Relaxed structures: BaAuP

The amount of Sn in BaAuP was varied, by putting it in place of one P atom in cells of 54, 24 and 12 atoms. In each cell the atoms and the lattice relaxed.

BaAuP (P63/mmc), relaxed in r2SCAN (our DFT code):
{"group": "P6_3/mmc", "cell": {"a": 4.427, "c": 9.115}, "sites": [["Au", "2c", "1/3", "2/3", 0.25], ["Ba", "2a", 0, 0, 0], ["P", "2d", "1/3", "2/3", 0.75]]}

BaAuP (P63/mmc), relaxed in LDA (VASP):
{"group": "P6_3/mmc", "cell": {"a": 4.325, "c": 8.967}, "sites": [["Au", "2c", "1/3", "2/3", 0.25], ["Ba", "2a", 0, 0, 0], ["P", "2d", "1/3", "2/3", 0.75]]}

BaAuP (P63/mmc), relaxed in HSE06 (our DFT code):
{"group": "P6_3/mmc", "cell": {"a": 4.421, "c": 9.094}, "sites": [["Au", "2c", "1/3", "2/3", 0.25], ["Ba", "2a", 0, 0, 0], ["P", "2d", "1/3", "2/3", 0.75]]}

Sn substituting for P in BaAuP (P63/mmc), 5.56% Sn, relaxed in r2SCAN (our DFT code):
{"group": "R3m", "cell": {"a": 13.323, "c": 27.525}, "sites": [["Au", "3a", 0, 0, 0.3049], ["Au", "3a", 0, 0, 0.639], ["Au", "3a", 0, 0, 0.9728], ["Au", "9b", 0.2159, 0.4317, 0.8057], ["Au", "9b", 0.2211, 0.1106, 0.8055], ["Au", "9b", 0.2221, 0.111, 0.4722], ["Au", "18c", 0.0002, 0.334, 0.3056], ["Ba", "9b", 0.1064, 0.5532, 0.8903], ["Ba", "9b", 0.1065, 0.5532, 0.7209], ["Ba", "9b", 0.1104, 0.2209, 0.8898], ["Ba", "9b", 0.1108, 0.2216, 0.3884], ["Ba", "9b", 0.1108, 0.2216, 0.7216], ["Ba", "9b", 0.1111, 0.5556, 0.2224], ["P", "3a", 0, 0, 0.4724], ["P", "3a", 0, 0, 0.8054], ["P", "9b", 0.2216, 0.1108, 0.6392], ["P", "9b", 0.2218, 0.1109, 0.306], ["P", "9b", 0.2221, 0.4441, 0.6381], ["P", "18c", 0.0002, 0.336, 0.1389], ["Sn", "3a", 0, 0, 0.1389]]}

Sn substituting for P in BaAuP (P63/mmc), 5.56% Sn, relaxed in PBEsol (our DFT code):
{"group": "R3m", "cell": {"a": 13.106, "c": 27.363}, "sites": [["Au", "3a", 0, 0, 0.3046], ["Au", "3a", 0, 0, 0.6389], ["Au", "3a", 0, 0, 0.9733], ["Au", "9b", 0.2148, 0.4295, 0.8057], ["Au", "9b", 0.221, 0.1105, 0.8055], ["Au", "9b", 0.2216, 0.1108, 0.4722], ["Au", "18c", 0.0003, 0.3339, 0.3056], ["Ba", "9b", 0.1059, 0.553, 0.8904], ["Ba", "9b", 0.1059, 0.553, 0.7207], ["Ba", "9b", 0.1102, 0.2204, 0.8901], ["Ba", "9b", 0.1106, 0.2213, 0.7213], ["Ba", "9b", 0.1107, 0.2215, 0.3881], ["Ba", "9b", 0.1111, 0.2221, 0.556], ["P", "3a", 0, 0, 0.4723], ["P", "3a", 0, 0, 0.8055], ["P", "9b", 0.2217, 0.1108, 0.6391], ["P", "9b", 0.2218, 0.1109, 0.3057], ["P", "9b", 0.2221, 0.4442, 0.6384], ["P", "18c", 0.0009, 0.3364, 0.1389], ["Sn", "3a", 0, 0, 0.1388]]}

Sn substituting for P in BaAuP (P63/mmc), 5.56% Sn, relaxed in HSE06 (our DFT code):
{"group": "R3m", "cell": {"a": 13.303, "c": 27.48}, "sites": [["Au", "3a", 0, 0, 0.3048], ["Au", "3a", 0, 0, 0.639], ["Au", "3a", 0, 0, 0.9729], ["Au", "9b", 0.2157, 0.4315, 0.8057], ["Au", "9b", 0.2212, 0.1106, 0.8055], ["Au", "9b", 0.222, 0.111, 0.4722], ["Au", "18c", 0.0002, 0.3339, 0.3056], ["Ba", "9b", 0.1066, 0.5533, 0.8901], ["Ba", "9b", 0.1066, 0.5533, 0.7211], ["Ba", "9b", 0.1104, 0.2208, 0.8897], ["Ba", "9b", 0.1108, 0.2216, 0.3885], ["Ba", "9b", 0.1108, 0.2216, 0.7217], ["Ba", "9b", 0.111, 0.5555, 0.2223], ["P", "3a", 0, 0, 0.4724], ["P", "3a", 0, 0, 0.8054], ["P", "9b", 0.2216, 0.1108, 0.6392], ["P", "9b", 0.222, 0.111, 0.3061], ["P", "9b", 0.222, 0.4441, 0.638], ["P", "18c", 0.0003, 0.3362, 0.1389], ["Sn", "3a", 0, 0, 0.1389]]}

Sn substituting for P in BaAuP (P63/mmc), 12.5% Sn, relaxed in r2SCAN (our DFT code):
{"group": "P-6m2", "cell": {"a": 8.91, "c": 9.269}, "sites": [["Au", "1a", 0, 0, 0], ["Au", "1f", "2/3", "1/3", 0.5], ["Au", "3j", 0.0029, 0.5014, 0], ["Au", "3k", 0.1753, 0.3507, 0.5], ["Ba", "2h", "1/3", "2/3", 0.2459], ["Ba", "6n", 0.3387, 0.1694, 0.2442], ["P", "1e", "2/3", "1/3", 0], ["P", "3j", 0.1664, 0.3329, 0], ["P", "3k", 0.5004, 0.0007, 0.5], ["Sn", "1b", 0, 0, 0.5]]}

Sn substituting for P in BaAuP (P63/mmc), 12.5% Sn, relaxed in PBEsol (our DFT code):
{"group": "P-6m2", "cell": {"a": 8.792, "c": 9.16}, "sites": [["Au", "1a", 0, 0, 0], ["Au", "1f", "2/3", "1/3", 0.5], ["Au", "3j", 0.0021, 0.5011, 0], ["Au", "3k", 0.1763, 0.3526, 0.5], ["Ba", "2h", "1/3", "2/3", 0.2454], ["Ba", "6n", 0.3389, 0.1694, 0.2446], ["P", "1e", "2/3", "1/3", 0], ["P", "3j", 0.1663, 0.3327, 0], ["P", "3k", 0.5007, 0.0015, 0.5], ["Sn", "1b", 0, 0, 0.5]]}

Sn substituting for P in BaAuP (P63/mmc), 12.5% Sn, relaxed in HSE06 (our DFT code):
{"group": "P-6m2", "cell": {"a": 8.901, "c": 9.256}, "sites": [["Au", "1a", 0, 0, 0], ["Au", "1f", "2/3", "1/3", 0.5], ["Au", "3j", 0.0026, 0.5013, 0], ["Au", "3k", 0.1757, 0.3514, 0.5], ["Ba", "2h", "1/3", "2/3", 0.2455], ["Ba", "6n", 0.3382, 0.1691, 0.2439], ["P", "1e", "2/3", "1/3", 0], ["P", "3j", 0.1666, 0.3332, 0], ["P", "3k", 0.5006, 0.0011, 0.5], ["Sn", "1b", 0, 0, 0.5]]}

Sn substituting for P in BaAuP (P63/mmc), 25% Sn, relaxed in r2SCAN (our DFT code):
12
Lattice="4.5109 0 0 -2.2555 3.9066 0 0 0 18.7025" pbc="T T T"
P 2.255 1.302 2.157
Au 0 2.604 2.166
Ba 0 0 4.403
Au 2.255 1.302 7.013
Sn 0 2.604 7.013
Ba 0 0 9.624
P 2.255 1.302 11.87
Au 0 2.604 11.86
Ba 0 0 14.114
Au 2.255 1.302 16.365
P 0 2.604 16.365
Ba 0 0 18.616

Sn substituting for P in BaAuP (P63/mmc), 25% Sn, relaxed in PBEsol (our DFT code):
12
Lattice="4.4601 0 0 -2.23 3.8625 0 0 0 18.4019" pbc="T T T"
P 2.23 1.288 2.124
Au 0 2.575 2.135
Ba 0 0 4.333
Au 2.23 1.288 6.901
Sn 0 2.575 6.901
Ba 0 0 9.469
P 2.23 1.288 11.678
Au 0 2.575 11.666
Ba 0 0 13.887
Au 2.23 1.288 16.102
P 0 2.575 16.102
Ba 0 0 18.316

Sn substituting for P in BaAuP (P63/mmc), 25% Sn, relaxed in LDA (VASP):
12
Lattice="4.4254 0 0 -2.2127 3.8325 0 0 0 18.2143" pbc="T T T"
P 2.213 1.278 2.102
Au 0 2.555 2.113
Ba 0 0 4.289
Au 2.213 1.278 6.83
Sn 0 2.555 6.83
Ba 0 0 9.372
Au 0 2.555 11.547
P 2.213 1.278 11.559
Ba 0 0 13.746
Au 2.213 1.278 15.937
P 0 2.555 15.937
Ba 0 0 18.129

Sn substituting for P in BaAuP (P63/mmc), 25% Sn, relaxed in HSE06 (our DFT code):
12
Lattice="4.5037 0 0 -2.2518 3.9003 0 0 0 18.7073" pbc="T T T"
P 2.252 1.3 2.144
Au 0 2.6 2.162
Ba 0 0 4.401
Au 2.252 1.3 7.015
Sn 0 2.6 7.015
Ba 0 0 9.629
P 2.252 1.3 11.886
Au 0 2.6 11.868
Ba 0 0 14.116
Au 2.252 1.3 16.369
P 0 2.6 16.369
Ba 0 0 18.622
